Crystal record: NbTa3Si4 (Pmm2)

This crystal was built from HfTi3Si4 (Pmm2; itself made from TiSi by substitution) by replacing Ti by Ta, then replacing Hf by Nb.

PBE: plane-wave DFT (VASP), gave the structure
PET-OMAD-S: machine-learned potential, relaxed for itself

Computing times, on virtual CPUs of a shared server
Method | k-points | One run
PBE (VASP) | 12×5×8 | not given
r2SCAN (GPAW) | 12×5×8 | 2.2 min on 8 CPUs
PET-OMAD-S | n/a | under 1 s on 1 CPU
One run is the wall time to compute the 8-atom cell from scratch, at fixed geometry with those k-points, plus any analysis of its bands, orbitals and charges, which differs between methods.

The density of states is a broadened average over interpolated bands, and can be 20% or more from the value at the Fermi level itself.

Orthorhombic, Pmm2 (No. 25), with a = 3.251 Å, b = 7.999 Å, c = 4.945 Å
Si 2g (0, 0.250, 0.621), 2h (1/2, 0.250, 0.121)
Ta 1b (0, 1/2, 0.980), 1d (1/2, 1/2, 0.480), 1a (0, 0, 0.981)
Nb 1c (1/2, 0, 0.481)

Property | PBE | PET-OMAD-S
Formation energy (eV/atom) | −0.300 | −0.381
Volume per atom (Å³) | 16.07 | 15.63
Bulk modulus (GPa) | n/a | 178
Density of states at E_F (states/eV per atom) | 0.37 | n/a

It has no band gap in PBE, and the states at the Fermi level are mainly Ta d and Nb d.

At 0 K, PET-OMAD-S finds it unstable, with imaginary vibration in a supercell of 64 atoms (down to 55i cm⁻¹).